Relaxed structures: BiTeCl

Biaxial strain was applied to BiTeCl in the (0001) plane. Positive strain is tensile. Indices refer to the conventional cell of the ordered crystal (P63mc). The atoms and the rest of the lattice relaxed, so that the only stress is the imposed one.

BiTeCl (P63mc), +1.5% biaxial strain in the (0001) plane, relaxed in PBE+D3(BJ) (VASP):
{"group": "P6_3mc", "cell": {"a": 4.307, "c": 12.234}, "sites": [["Bi", "2b", "1/3", "2/3", 0.863], ["Cl", "2a", 0, 0, 0.4976], ["Te", "2b", "1/3", "2/3", 0.2213]]}

BiTeCl (P63mc), +3% biaxial strain in the (0001) plane, relaxed in PBE+D3(BJ) (VASP):
{"group": "P6_3mc", "cell": {"a": 4.371, "c": 11.981}, "sites": [["Bi", "2b", "1/3", "2/3", 0.8634], ["Cl", "2a", 0, 0, 0.4972], ["Te", "2b", "1/3", "2/3", 0.2214]]}

BiTeCl (P63mc), +4.5% biaxial strain in the (0001) plane, relaxed in PBE+D3(BJ) (VASP):
{"group": "P6_3mc", "cell": {"a": 4.435, "c": 11.703}, "sites": [["Bi", "2b", "1/3", "2/3", 0.8638], ["Cl", "2a", 0, 0, 0.4968], ["Te", "2b", "1/3", "2/3", 0.2213]]}

BiTeCl (P63mc), +4.5% biaxial strain in the (0001) plane, other dimensions held, relaxed in PBE+D3(BJ) (VASP):
{"group": "P6_3mc", "cell": {"a": 4.435, "c": 12.462}, "sites": [["Bi", "2b", "1/3", "2/3", 0.8636], ["Cl", "2a", 0, 0, 0.4903], ["Te", "2b", "1/3", "2/3", 0.228]]}
